Relaxed structures: SnSi2

The crystal structure of SnSi2 was changed from P-3m1 to MoSi2 type, AlB2 type or fluorite. The composition was held, and the atoms and the lattice relaxed within each structure's symmetry.

SnSi2 (P-3m1), unstable to distortion according to a learned potential, relaxed in PBEsol (GPAW):
{"group": "P-3m1", "cell": {"a": 4.01, "c": 10.314}, "sites": [["Si", "2c", 0, 0, 0.1143], ["Si", "2d", "1/3", "2/3", 0.8201], ["Sn", "2d", "1/3", "2/3", 0.5695]]}
